Relaxed structures: Na2ZnGeO4

Films of Na2ZnGeO4 with (010) faces were cut to different thicknesses. Each has the bulk's composition, and bare surfaces. Indices refer to the conventional cell of the ordered crystal (C2/m). The in-plane lattice was held at the bulk's, and all atoms relaxed.

The (010) surface of Na2ZnGeO4 (C2/m), 4.5 Å film, relaxed in PBE (Quantum ESPRESSO):
24
Lattice="5.3247 0.0006 0 -1.9946 10.7285 0 0 0 16.0292" pbc="T T F"
Na 3.296 2.338 6.13
Na 0.034 8.391 6.13
O 0.293 4.417 6.234
O 3.037 6.312 6.234
O 1.624 0.943 6.596
O 1.706 9.786 6.596
Zn 0 0 6.686
Ge 1.665 5.365 6.671
Ge 2.662 0 8.015
O 4.094 1.333 8.015
Na 0.718 2.583 8.015
O 2.56 4.298 8.015
Zn -0.997 5.364 8.015
O 0.77 6.431 8.015
Na 2.612 8.146 8.015
O -0.764 9.396 8.015
Zn 0 0 9.343
O 1.624 0.943 9.433
Ge 1.665 5.365 9.358
O 1.706 9.786 9.433
O 0.293 4.417 9.795
O 3.037 6.312 9.795
Na 3.296 2.338 9.899
Na 0.034 8.391 9.899

The (010) surface of Na2ZnGeO4 (C2/m), 6.1 Å film, relaxed in PBE (Quantum ESPRESSO):
32
Lattice="5.3247 0.0006 0 -1.9946 10.7285 0 0 0 17.5437" pbc="T T F"
Na 3.308 2.749 6.014
Na 0.022 7.98 6.014
O 1.565 1.09 6.204
O 1.765 9.639 6.204
O 0.398 4.332 6.256
O 2.932 6.397 6.256
Zn 0 0 6.669
Ge 1.665 5.365 6.97
Ge 2.662 0 7.129
Zn -0.997 5.364 7.34
O 3.949 1.146 7.718
O -0.619 9.583 7.718
O 2.769 4.193 7.819
O 0.561 6.536 7.819
Na 0.837 2.626 7.97
Na 2.493 8.103 7.97
Na 3.49 2.739 9.573
Na -0.16 7.99 9.573
O 1.558 1.172 9.724
O 1.772 9.557 9.724
O 0.378 4.218 9.826
O 2.952 6.511 9.826
Zn 0 0 10.204
Ge 1.665 5.365 10.414
Ge 2.662 0 10.574
Zn -0.997 5.364 10.875
O 3.929 1.032 11.288
O 2.762 4.274 11.34
O 0.568 6.455 11.34
O -0.599 9.697 11.288
Na 1.019 2.616 11.53
Na 2.311 8.113 11.53

The (010) surface of Na2ZnGeO4 (C2/m), 7.6 Å film, relaxed in PBE (Quantum ESPRESSO):
40
Lattice="5.3247 0.0006 0 -1.9946 10.7285 0 0 0 19.0583" pbc="T T F"
Na 3.324 2.455 6.117
Na 0.006 8.275 6.117
O 0.261 4.491 6.237
O 3.069 6.239 6.237
O 1.656 1.012 6.607
O 1.674 9.717 6.607
Zn 0 0 6.726
Ge 1.665 5.365 6.772
Ge 2.662 0 7.893
O 4.15 1.242 7.924
Na 0.707 2.617 7.918
Zn -0.997 5.364 7.908
Na 2.623 8.112 7.918
O -0.82 9.487 7.924
O 2.473 4.262 8.058
O 0.857 6.467 8.058
Zn 0 0 9.529
O 1.759 0.963 9.529
Na 3.413 2.651 9.529
O 0.083 4.346 9.529
Ge 1.665 5.365 9.529
O 3.247 6.383 9.529
Na -0.083 8.078 9.529
O 1.571 9.766 9.529
O 2.473 4.262 11.001
O 0.857 6.467 11.001
O 4.15 1.242 11.134
Na 0.707 2.617 11.14
Na 2.623 8.112 11.14
O -0.82 9.487 11.134
Ge 2.662 0 11.165
Zn -0.997 5.364 11.151
Zn 0 0 12.332
Ge 1.665 5.365 12.286
O 1.656 1.012 12.451
O 1.674 9.717 12.451
O 0.261 4.491 12.822
O 3.069 6.239 12.822
Na 3.324 2.455 12.941
Na 0.006 8.275 12.941
